Crystal record: NbMo (P4/nmm)

This crystal was modelled from Mo (Im-3m) by making a 2 + 2 superlattice of Mo and Nb (001) planes.

Method
The geometry is from PBE (Quantum ESPRESSO, 40 Ry cutoff) under symmetry constraints. Values from the machine-learned potential PET-OMat-S follow a separate relaxation.

Computing times, on virtual CPUs of a shared server
Method | k-points | One run
PBE (Quantum ESPRESSO) | 12×12×6 | 2.5 min on 1 CPU
PET-OMat-S | n/a | under 1 s on 1 CPU
One run is the wall time to compute the 4-atom cell from scratch, at fixed geometry with those k-points, plus any analysis of its bands, orbitals and charges, which differs between methods.

The plasma energy is the unscreened one, from the bands' slopes on the Fermi surface, which was sampled on a fine grid of its own, and not on the k-mesh. It is not the plasmon's energy, which is shifted by transitions between bands. Among metals that have been measured, Drude fits to optical data mostly come within 10% of such values for simple and noble metals. They are up to about 40% lower for transition metals and their compounds, and lower still for strongly correlated ones. The mean over directions is a root mean square. The product ρλ of resistivity and mean free path follows from the Fermi surface alone, which was sampled on a fine grid of its own, and not on the k-mesh. It assumes one mean free path λ for all electrons, and gives neither ρ nor λ by itself. The smaller it is, the less resistivity a thin film's or wire's surfaces add. As a guide to real films it is rough: among metals that have been measured, fits to resistivity against thickness match it for some, and are larger for most, at times tenfold. The mean over directions is a harmonic one.

Structure
The crystal is tetragonal (P4/nmm). Its primitive cell in POSCAR format:
NbMo
1.0
0 -3.2203 0
-3.2203 0 0
0 0 -6.4848
Nb Mo
2 2
Direct
0 0 0.0058
0.5 0.5 0.7442
0 0 0.4942
0.5 0.5 0.2558

Properties
Property | Method and value
Formation energy (eV/atom) | PBE gives −0.092, PET-OMat-S gives −0.069
Volume per atom (Å³) | PBE gives 16.81, PET-OMat-S gives 16.95
Drude plasma energy (mean over directions), in eV | PBE gives 7.87
Resistivity times mean free path, ρλ (mean over directions), in 10⁻¹⁶ Ω m² | PBE gives 6.92

It has no band gap in PBE, and the states at the Fermi level are mainly Nb d and Mo d.

Experiment
A sample of this composition has been made, with a cell that fits Im-3m (Goud, 2023).

Stability
At 0 K, PET-OMat-S finds no imaginary vibration in a supercell of 16 atoms.